Relaxed structures: Si3CSn2

Films of Si3CSn2 with (010) faces were cut to different thicknesses. Each has the bulk's composition, and bare surfaces. Indices refer to the conventional cell of the ordered crystal (Cm). The in-plane lattice was held at the bulk's, and all atoms relaxed.

Si3CSn2 (Cm), relaxed in r2SCAN+SOC:
{"group": "Cm", "cell": {"a": 12.653, "b": 3.868, "c": 5.509, "beta": 115.15}, "sites": [["C", "2a", 0.0015, 0, 0.4625], ["Si", "2a", 0.136, 0, 0.3955], ["Si", "2a", 0.1731, 0.5, 0.1914], ["Si", "2a", 0.3545, 0.5, 0.1632], ["Sn", "2a", 0.0112, 0.5, 0.6979], ["Sn", "2a", 0.3237, 0, 0.8395]]}

The (010) surface of Si3CSn2 (Cm), 3.8 Å film, relaxed in r2SCAN:
12
Lattice="11.458 -0.0001 0 -0.0631 5.5095 0 0 0 14.9234" pbc="T T F"
Sn 2.242 5.379 5.688
Si 9.094 5.378 6.241
Sn 11.355 4.309 6.915
Si 4.036 4.353 7.341
C 5.688 5.067 7.32
Si 1.659 1.685 7.387
Si 7.357 4.439 7.536
Si 9.796 1.598 7.583
C -0.009 2.312 7.604
Sn 5.658 1.554 8.009
Si 3.397 2.624 8.682
Sn 8.003 2.624 9.235

The (010) surface of Si3CSn2 (Cm), 3.8 Å film, relaxed in PBEsol:
12
Lattice="11.4243 -0.001 0 -0.0633 5.4933 0 0 0 14.9234" pbc="T T F"
Sn 2.231 5.343 5.685
Si 9.067 5.351 6.218
Sn 11.324 4.315 6.967
C 5.672 5.049 7.31
Si 1.667 1.686 7.373
Si 4.011 4.345 7.355
Si 9.755 1.598 7.568
C -0.009 2.303 7.613
Si 7.347 4.432 7.551
Sn 5.644 1.569 7.956
Si 3.387 2.605 8.706
Sn 7.975 2.596 9.238

The (010) surface of Si3CSn2 (Cm), 3.8 Å film, relaxed in r2SCAN+SOC:
12
Lattice="11.4558 0.0011 0 -0.0625 5.5083 0 0 0 14.9234" pbc="T T F"
Sn 2.242 5.376 5.69
Si 9.093 5.378 6.243
Sn 11.353 4.309 6.914
Si 4.035 4.353 7.341
C 5.687 5.066 7.322
Si 1.66 1.686 7.385
Si 7.357 4.44 7.539
Si 9.795 1.6 7.582
C -0.009 2.312 7.602
Sn 5.656 1.554 8.01
Si 3.396 2.623 8.681
Sn 8.001 2.623 9.234

The (010) surface of Si3CSn2 (Cm), 5.8 Å film, relaxed in r2SCAN:
18
Lattice="11.458 -0.0001 0 -0.0631 5.5095 0 0 0 16.8468" pbc="T T F"
Sn 2.012 0.319 5.996
Si 9.402 0.196 6.245
C 5.714 5.017 6.693
Sn 11.28 3.962 6.787
Si 4.048 4.469 6.859
Si 7.41 4.65 7.073
Sn 5.481 0.962 8.423
Si 10.081 1.007 8.423
Si 1.604 1.439 8.423
C 11.408 2.368 8.423
Sn 7.883 2.46 8.423
Si 3.567 2.747 8.423
Si 7.41 4.65 9.773
Si 4.048 4.469 9.988
Sn 11.28 3.962 10.06
C 5.714 5.017 10.154
Si 9.402 0.196 10.602
Sn 2.012 0.319 10.851

The (010) surface of Si3CSn2 (Cm), 5.8 Å film, relaxed in PBEsol:
18
Lattice="11.4243 -0.001 0 -0.0633 5.4933 0 0 0 16.8468" pbc="T T F"
Sn 1.977 0.336 5.997
Si 9.371 0.239 6.238
C 5.696 4.997 6.709
Sn 11.225 3.928 6.804
Si 4.016 4.472 6.853
Si 7.4 4.668 7.135
Si 10.134 0.907 8.423
Sn 5.444 0.967 8.423
Si 1.61 1.411 8.423
C 11.382 2.339 8.423
Sn 7.922 2.395 8.423
Si 3.538 2.756 8.423
Si 7.4 4.668 9.712
Sn 11.225 3.928 10.043
Si 4.016 4.472 9.994
C 5.696 4.997 10.138
Si 9.371 0.239 10.608
Sn 1.977 0.336 10.85

The (010) surface of Si3CSn2 (Cm), 5.8 Å film, relaxed in r2SCAN+SOC:
18
Lattice="11.4558 0.0011 0 -0.0625 5.5083 0 0 0 16.8468" pbc="T T F"
Sn 2.01 0.314 6.002
Si 9.402 0.197 6.246
C 5.714 5.02 6.693
Sn 11.276 3.959 6.786
Si 4.051 4.468 6.858
Si 7.41 4.65 7.074
Sn 5.48 0.964 8.423
Si 10.076 1.011 8.423
Si 1.605 1.441 8.423
C 11.405 2.369 8.423
Sn 7.879 2.462 8.423
Si 3.567 2.747 8.423
Si 7.41 4.65 9.773
Si 4.051 4.468 9.988
Sn 11.276 3.959 10.061
C 5.714 5.02 10.154
Si 9.402 0.197 10.601
Sn 2.01 0.314 10.845

The (010) surface of Si3CSn2 (Cm), 7.7 Å film, relaxed in r2SCAN:
24
Lattice="11.458 -0.0001 0 -0.0631 5.5095 0 0 0 18.7702" pbc="T T F"
Sn 1.825 0.137 6.201
Sn 11.206 3.441 6.433
Si 9.601 0.121 6.513
Si 7.393 4.733 6.734
C 5.703 5.229 6.7
Si 4.074 4.557 6.815
Si 3.647 2.804 8.308
Sn 7.827 2.782 8.314
Sn 5.608 1.059 8.445
Si 1.615 1.618 8.399
Si 9.937 1.342 8.513
C 11.425 2.478 8.532
C 5.664 5.233 10.238
Sn 11.305 3.814 10.326
Si 4.176 4.097 10.257
Si 7.312 4.373 10.372
Sn 2.129 0.028 10.457
Si 9.407 0.05 10.462
Si 9.834 1.803 11.955
Si 1.696 1.978 12.037
C 0.005 2.474 12.07
Sn 5.509 0.686 12.337
Si 3.84 2.876 12.257
Sn 7.522 2.892 12.569

The (010) surface of Si3CSn2 (Cm), 7.7 Å film, relaxed in PBEsol:
24
Lattice="11.4243 -0.001 0 -0.0633 5.4933 0 0 0 18.7702" pbc="T T F"
Sn 1.729 0.091 6.302
Si 9.645 0.146 6.543
Sn 11.12 3.316 6.473
C 5.693 5.24 6.674
Si 4.049 4.587 6.792
Si 7.398 4.785 6.762
Si 3.621 2.797 8.228
Sn 7.849 2.773 8.27
Sn 5.597 1.08 8.42
Si 1.606 1.616 8.456
Si 9.926 1.305 8.594
C 11.387 2.471 8.596
Si 4.182 4.052 10.176
C 5.644 5.218 10.174
Si 7.287 4.362 10.314
Sn 11.278 3.827 10.351
Sn 2.168 0.027 10.501
Si 9.365 0.049 10.542
Si 9.793 1.84 11.978
Si 1.718 2.039 12.008
C 0.012 2.493 12.096
Si 3.902 2.893 12.227
Sn 5.439 0.569 12.298
Sn 7.41 2.837 12.468

The (010) surface of Si3CSn2 (Cm), 7.7 Å film, relaxed in r2SCAN+SOC:
24
Lattice="11.4558 0.0011 0 -0.0625 5.5083 0 0 0 18.7702" pbc="T T F"
Sn 1.833 0.15 6.183
Sn 11.212 3.458 6.438
Si 9.595 0.126 6.502
Si 7.393 4.729 6.737
C 5.702 5.22 6.707
Si 4.071 4.553 6.822
Si 3.646 2.801 8.319
Sn 7.821 2.779 8.316
Sn 5.604 1.056 8.449
Si 1.614 1.612 8.396
Si 9.933 1.342 8.504
C 11.423 2.477 8.526
C 5.664 5.23 10.244
Sn 11.301 3.811 10.321
Si 4.174 4.095 10.267
Si 7.311 4.367 10.374
Sn 2.124 0.024 10.454
Si 9.405 0.048 10.451
Si 9.83 1.8 11.948
Si 1.697 1.974 12.033
C 0.005 2.465 12.063
Sn 5.515 0.704 12.332
Si 3.836 2.88 12.269
Sn 7.529 2.905 12.587
